Relaxed structures: Sr6AgIn

One point defect at a time was put into Sr6AgIn: Sr vacancy (13-fold site); H interstitial. The perfect cell has 32 atoms. Its lattice was held, and the atoms relaxed.

Sr6AgIn (C2/m), relaxed in r2SCAN+D3(BJ):
{"group": "C2/m", "cell": {"a": 8.146, "b": 8.146, "c": 11.056, "beta": 111.61}, "sites": [["Ag", "2a", 0, 0, 0], ["In", "2b", 0, 0.5, 0], ["Sr", "4i", 0.2477, 0.5, 0.4952], ["Sr", "8j", 0.159, 0.2499, 0.8183]]}

A neutral Sr vacancy (13-fold site) in Sr6AgIn (C2/m), 32-atom cell, relaxed in r2SCAN:
31
Lattice="-2.9011 2.9011 -10.3772 0 -11.6045 0 -11.6045 0 0" pbc="T T T"
Ag -8.714 -8.643 -10.354
Ag -8.717 -2.959 -10.34
In -11.634 0.002 -10.342
In -5.771 0.002 -10.322
Sr -11.769 -8.592 -8.532
Sr -5.638 -8.604 -8.517
Sr -8.712 -5.818 -8.464
Sr -11.745 -3.003 -8.54
Sr -5.662 -2.996 -8.546
Sr -8.716 0.015 -8.518
Sr -2.889 0.003 -8.477
Sr -5.733 -5.847 -5.258
Sr -11.575 -0.036 -5.272
Sr -5.822 0.042 -5.329
Sr -11.654 -5.782 -5.16
Sr -8.652 -2.935 -5.223
Sr -8.783 -8.674 -5.117
Sr -2.946 -2.832 -5.092
Sr -2.802 -8.786 -4.958
Sr -5.805 -8.703 -1.966
Sr -11.602 -2.893 -1.97
Sr -8.673 -5.775 -1.911
Sr -2.939 -5.772 -1.889
Sr -5.807 -2.898 -1.87
Sr -8.681 -0.025 -1.924
Sr -2.934 -0.033 -1.87
Sr -11.606 -8.704 -1.305
Ag -11.6 -5.517 -0.181
Ag -11.602 -0.28 -0.163
In -8.527 -8.704 -0.09
In -3.081 -8.708 -0.066

A neutral Sr vacancy (13-fold site) in Sr6AgIn (C2/m), 32-atom cell, relaxed in PBEsol:
31
Lattice="-2.8506 2.8509 -10.0902 0 -11.403 0.0002 -11.403 0 0.0002" pbc="T T T"
Ag -8.557 -8.497 -10.058
In -11.438 0 -10.065
Ag -8.564 -2.901 -10.041
In -5.666 0.004 -10.042
Sr -11.55 -8.457 -8.267
Sr -5.561 -8.474 -8.253
Sr -11.531 -2.939 -8.266
Sr -5.576 -2.926 -8.274
Sr -8.565 0.012 -8.253
Sr -8.564 -5.713 -8.193
Sr -2.838 0.005 -8.212
Sr -5.707 0.026 -5.162
Sr -5.652 -5.731 -5.107
Sr -8.52 -2.869 -5.08
Sr -11.391 -0.007 -5.095
Sr -8.604 -8.538 -4.992
Sr -11.432 -5.707 -4.997
Sr -2.879 -2.814 -4.979
Sr -2.785 -8.601 -4.87
Sr -5.698 -8.554 -1.925
Sr -8.518 -5.678 -1.883
Sr -2.889 -5.678 -1.858
Sr -11.404 -2.844 -1.948
Sr -8.527 -0.022 -1.892
Sr -2.882 -0.025 -1.855
Sr -5.702 -2.847 -1.846
Sr -11.406 -8.553 -1.364
Ag -11.396 -5.43 -0.163
Ag -11.405 -0.266 -0.152
In -8.396 -8.551 -0.075
In -3.007 -8.556 -0.036

A neutral Sr vacancy (13-fold site) in Sr6AgIn (C2/m), 32-atom cell, relaxed in r2SCAN+D3(BJ):
31
Lattice="-2.8799 2.8799 -10.2789 0 -11.5195 0 -11.5195 0 0" pbc="T T T"
Ag -8.65 -8.583 -10.251
Ag -8.654 -2.933 -10.234
In -11.548 0.002 -10.244
In -5.731 0.003 -10.221
Sr -5.619 -2.969 -8.451
Sr -11.687 -8.528 -8.441
Sr -5.597 -8.546 -8.421
Sr -8.651 -5.776 -8.37
Sr -11.662 -2.982 -8.446
Sr -8.653 0.017 -8.424
Sr -2.867 0.004 -8.385
Sr -5.778 0.039 -5.277
Sr -5.682 -5.802 -5.223
Sr -8.592 -2.915 -5.174
Sr -11.492 -0.029 -5.218
Sr -8.717 -8.609 -5.065
Sr -11.575 -5.746 -5.117
Sr -2.922 -2.817 -5.051
Sr -2.784 -8.717 -4.92
Sr -5.757 -8.638 -1.952
Sr -11.519 -2.873 -1.96
Sr -8.606 -5.73 -1.905
Sr -2.92 -5.731 -1.877
Sr -5.763 -2.878 -1.863
Sr -8.615 -0.026 -1.917
Sr -2.914 -0.031 -1.861
Sr -11.522 -8.64 -1.333
Ag -11.515 -5.487 -0.174
Ag -11.519 -0.267 -0.16
In -8.473 -8.639 -0.089
In -3.046 -8.644 -0.049

A neutral H interstitial in Sr6AgIn (C2/m), 32-atom cell, relaxed in r2SCAN:
33
Lattice="-2.9011 2.9011 -10.3772 0 -11.6045 0 -11.6045 0 0" pbc="T T T"
In -5.816 0.008 -10.368
Ag -8.745 -8.682 -10.336
In -11.585 -5.769 -10.348
In -5.778 -5.792 -10.286
Ag -8.704 -2.874 -10.349
Ag -2.91 -2.941 -10.312
In -11.618 0.035 -10.316
Ag -2.952 2.858 -10.347
Sr -5.844 -8.715 -8.479
Sr -8.696 -5.78 -8.474
Sr -11.595 -2.873 -8.471
Sr -5.803 -2.892 -8.458
Sr -8.721 0.026 -8.457
Sr -2.927 -0.028 -8.477
Sr -11.681 -8.628 -8.377
Sr -2.837 -5.874 -8.377
H -13.065 -7.255 -6.792
Sr -11.679 -5.868 -5.317
Sr -2.815 -8.599 -5.241
Sr -5.831 -5.791 -5.196
Sr -11.609 -0.012 -5.169
Sr -5.785 0.039 -5.2
Sr -8.708 -8.708 -5.059
Sr -8.717 -2.894 -5.105
Sr -2.925 -2.891 -5.082
Sr -11.613 -8.703 -1.807
Sr -5.779 -8.676 -1.84
Sr -8.718 -5.781 -1.836
Sr -2.903 -5.81 -1.842
Sr -11.613 -2.919 -1.845
Sr -5.821 -2.881 -1.836
Sr -8.723 0.016 -1.799
Sr -2.917 0.031 -1.847

A neutral H interstitial in Sr6AgIn (C2/m), 32-atom cell, relaxed in PBEsol:
33
Lattice="-2.8506 2.8509 -10.0902 0 -11.403 0.0002 -11.403 0 0.0002" pbc="T T T"
Ag -8.589 -8.535 -10.051
In -11.384 -5.668 -10.067
Ag -8.557 -2.828 -10.059
In -5.712 0.011 -10.08
Ag -2.901 2.809 -10.065
In -5.677 -5.69 -10.004
Ag -2.863 -2.884 -10.031
In -11.416 0.033 -10.032
Sr -5.741 -8.561 -8.21
Sr -8.548 -5.681 -8.206
Sr -11.397 -2.826 -8.204
Sr -5.706 -2.838 -8.193
Sr -8.566 0.022 -8.196
Sr -2.874 -0.024 -8.208
Sr -11.469 -8.483 -8.13
Sr -2.792 -5.761 -8.128
H -12.838 -7.128 -6.593
Sr -2.778 -8.463 -5.081
Sr -11.471 -5.761 -5.144
Sr -5.692 0.031 -5.052
Sr -5.725 -5.69 -5.049
Sr -8.567 -2.845 -4.969
Sr -11.407 -0.006 -5.029
Sr -8.555 -8.55 -4.928
Sr -2.868 -2.838 -4.948
Sr -11.41 -8.554 -1.792
Sr -5.68 -8.53 -1.817
Sr -8.566 -5.68 -1.813
Sr -2.854 -5.707 -1.817
Sr -11.41 -2.866 -1.822
Sr -5.719 -2.832 -1.817
Sr -8.571 0.015 -1.79
Sr -2.866 0.029 -1.825

A neutral H interstitial in Sr6AgIn (C2/m), 32-atom cell, relaxed in r2SCAN+D3(BJ):
33
Lattice="-2.8799 2.8799 -10.2789 0 -11.5195 0 -11.5195 0 0" pbc="T T T"
In -11.5 -5.727 -10.254
Ag -8.641 -2.853 -10.25
In -5.774 0.008 -10.271
Ag -2.929 2.837 -10.251
Ag -8.682 -8.619 -10.238
In -5.734 -5.749 -10.187
Ag -2.89 -2.921 -10.215
In -11.534 0.035 -10.218
Sr -5.802 -8.651 -8.388
Sr -8.632 -5.737 -8.383
Sr -11.51 -2.853 -8.38
Sr -5.761 -2.869 -8.367
Sr -8.656 0.025 -8.367
Sr -2.906 -0.029 -8.386
Sr -11.591 -8.568 -8.291
Sr -2.817 -5.827 -8.292
H -12.969 -7.203 -6.724
Sr -11.59 -5.821 -5.259
Sr -2.798 -8.54 -5.183
Sr -5.744 0.038 -5.152
Sr -5.789 -5.747 -5.149
Sr -8.653 -2.872 -5.056
Sr -11.524 -0.013 -5.123
Sr -8.643 -8.643 -5.009
Sr -2.903 -2.868 -5.031
Sr -11.529 -8.641 -1.803
Sr -5.734 -8.612 -1.833
Sr -2.882 -5.768 -1.835
Sr -8.656 -5.738 -1.83
Sr -11.528 -2.899 -1.838
Sr -5.78 -2.859 -1.83
Sr -8.659 0.015 -1.796
Sr -2.896 0.033 -1.84
